Crystal record: Zn2CdTe3 (Cmc21)

Zn2CdTe3 was modelled from CdS (P63mc) by replacing 66.7% of the Cd by Zn in an ordered pattern, then replacing S by Te.

Method
Structure relaxed by r2SCAN in the program VASP. Also run on that structure: the hybrid HSE06@PBE (GPAW). Relaxed separately: PBE (VASP) and the machine-learned potential MACE-MPA-0.

Computing times, on virtual CPUs of a shared server
Method | k-points | One run
r2SCAN (VASP) | 4×4×4 | not given
r2SCAN (GPAW) | 4×4×4 | 5.3 min on 8 CPUs
PBE (VASP) | 4×4×4 | not given
rSCAN (GPAW) | 4×4×4 | 5.2 min on 8 CPUs
HSE06@PBE (GPAW) | 2×2×2 | 98 s on 4 CPUs
MACE-MPA-0 | n/a | under 1 s on 1 CPU
One run is the wall time to compute the 12-atom cell from scratch, at fixed geometry with those k-points, plus any analysis of its bands, orbitals and charges, which differs between methods.

Spin-orbit coupling is left out of the properties listed below, though the crystal holds Te.

Structure
The crystal is orthorhombic, Cmc21 (No. 36), with a = 13.248 Å, b = 7.654 Å, c = 7.249 Å. Its sites are Te 8b (0.1755, 0.158, 0.367), 4a (0, 0.685, 0.392); Zn 8b (0.1698, 0.163, 0.001); Cd 4a (0, 0.671, 0.002). Zn has 4 Te at 2.65 to 2.66 Å; Cd has 4 Te at 2.83 to 2.84 Å.

Properties
Property | Method and value
Band gap (eV) | r2SCAN gives 1.58, HSE06@PBE gives 1.83, PBE gives 0.90
Formation energy (eV/atom) | r2SCAN gives −0.559, PBE gives −0.455, MACE-MPA-0 gives −0.494
Volume per atom (Å³) | r2SCAN gives 30.62, PBE gives 31.60, MACE-MPA-0 gives 32.01
Bulk modulus (GPa) | MACE-MPA-0 gives 43
Harmonic-mean electron mass (m_e) | r2SCAN gives 0.106, PBE gives 0.071
Harmonic-mean hole mass (m_e) | r2SCAN gives 0.27, PBE gives 0.20
Highest TO phonon at Γ (cm⁻¹) | PBE gives 170, MACE-MPA-0 gives 166

In r2SCAN the gap is direct; the valence edge is mainly Te p; the conduction edge is mainly Te s and Zn s. The force field Stillinger-Weber disagrees on the highest TO phonon at Γ, giving 273 cm⁻¹.

Experiment
A sample of this composition has been made, with a cell that fits F-43m (Kosyak et al., 2016).

Stability
At 0 K, PBE finds no imaginary vibration at the zone centre.